Hexagonal Ti4GeSiC2 from first principles

This crystal was built from Ti4GaSiC2 (P-6m2) by replacing Ga by Ge.

How was it computed?
The geometry is from r2SCAN (our DFT code, 500 eV cutoff) under symmetry constraints. Values from PBEsol (our DFT code) follow a separate relaxation.

Computing times, on virtual CPUs of a shared Intel Xeon server
Method | k-points | One run
r2SCAN (our DFT code) | 14×14×3 | 63 s on 1 CPU
PBEsol (our DFT code) | 14×14×3 | 35 s on 1 CPU
mBEEF (VASP) | 14×14×3 | not given
rSCAN (GPAW) | 14×14×3 | not given
HSE06 (our DFT code) | 11×11×3 | 1.9 min on 4 CPUs
HISS (our DFT code) | 11×11×3 | 73 s on 4 CPUs
PBEsol+DMFT (w2dynamics) | 18×18×4 | not given
One run is the wall time to compute the 8-atom cell from scratch, at fixed geometry with those k-points, plus any analysis of its bands, orbitals and charges, which differs between methods. DMFT's k-points and times are for primitive cells, which can have fewer atoms, and one run covers its bands and all the iterations of its loop.

The formation energy's elemental references include diamond-cubic C. The resistivity is only the part that phonons cause in a perfect, ordered crystal, by the Boltzmann equation with harmonic phonons and no thermal expansion. In tests, half of 74 compounds measured 1.1 to 2 times r2SCAN's value, or 1.2 to 2.1 times PBEsol's, in part from their defects. A quarter measured more, carbides often several times as much, and a few about a third less than was computed. The mean over directions is the inverse of the mean conductivity, and is near a polycrystal's value.

Where are the atoms?
The crystal is hexagonal (P-6m2). Its primitive cell in JSON:
{"lattice_angstrom": [[3.0658, 0.0, 0.0], [-1.5329, 2.655, 0.0], [0.0, 0.0, 12.8486]], "species": ["C", "C", "Si", "Ti", "Ti", "Ti", "Ti", "Ge"], "fractional": [[0.6667, 0.3333, 0.2516], [0.6667, 0.3333, 0.7484], [0.3333, 0.6667, 0.5], [0.0, 0.0, 0.3434], [0.0, 0.0, 0.6566], [0.3333, 0.6667, 0.1621], [0.3333, 0.6667, 0.8379], [0.0, 0.0, 0.0]]}

What does the calculation predict?
Method | Formation energy (eV/atom) | Volume per atom (Å³) | Resistivity from phonons at 300 K (mean over directions), in μΩ cm | Bulk modulus (GPa)
r2SCAN | −0.911 | 13.07 | 21.2 | n/a
PBEsol | −0.905 | 12.79 | 16.9 | 173

It has no band gap in r2SCAN, and the states at the Fermi level are mainly Ti d. It has none in HSE06 or HISS either. Dynamical mean-field theory (PBEsol+DMFT in w2dynamics; U = 3.7 eV and J = 0.57 eV on Ti d) describes the paramagnet at 600 K. Such results depend on U and J. The paramagnet is a Fermi liquid. It has a mass enhancement of 1.1 and no large unscreened d moment.

What is known of its stability?
At 0 K, r2SCAN finds no imaginary vibration in a supercell of 400 atoms.